Crystal record: B4PN3 (Pm-3m)

B4PN3 was modelled from BP (F-43m) by relaxing it anew from the rocksalt structure, then replacing 75% of the P by N in an ordered pattern.

How was it computed?
PBE: plane-wave DFT (VASP), gave the structure
MACE-MPA-0: machine-learned potential, relaxed for itself

Computing times, on virtual CPUs of a shared server
Method | k-points | One run
PBE (VASP) | 9×9×9 | not given
r2SCAN (Quantum ESPRESSO) | 9×9×9 | 4.2 min on 2 CPUs
MACE-MPA-0 | n/a | under 1 s on 1 CPU
One run is the wall time to compute the 8-atom cell from scratch, at fixed geometry with those k-points, plus any analysis of its bands, orbitals and charges, which differs between methods.

A machine-learned potential finds that this structure, once disturbed, distorts and gains at least 1403 meV per atom. The density of states is a broadened average over interpolated bands, and can be 20% or more from the value at the Fermi level itself. The orbitals' densities at the program's own Fermi level add up to more than the PBE density of states. Two such values in three are over 10% too low, and some by half. PBE: This metal's shear constants change too much with the k-mesh or smearing to give. The formation energy's elemental references include orthorhombic P.

Where are the atoms?
{"space_group": "Pm-3m (No. 221)", "abc_angstrom": [3.825, 3.825, 3.825], "angles": [90, 90, 90], "sites": [["B", "3d", 0, 0, 0.5], ["B", "1b", 0.5, 0.5, 0.5], ["N", "3c", 0, 0.5, 0.5], ["P", "1a", 0, 0, 0]]}

What does the calculation predict?
Property | PBE | MACE-MPA-0
Formation energy (eV/atom) | 1.138 | 1.151
Volume per atom (Å³) | 6.99 | 7.29
Bulk modulus (GPa) | 263 | n/a
Density of states within 0.4 eV of E_F (states/eV per atom) | 0.27 | n/a

It has no band gap in PBE.

What is known of its stability?
At 0 K, PBE finds it unstable, with imaginary vibration at the zone centre (down to 739i cm⁻¹). In PBE it is unstable against its elements.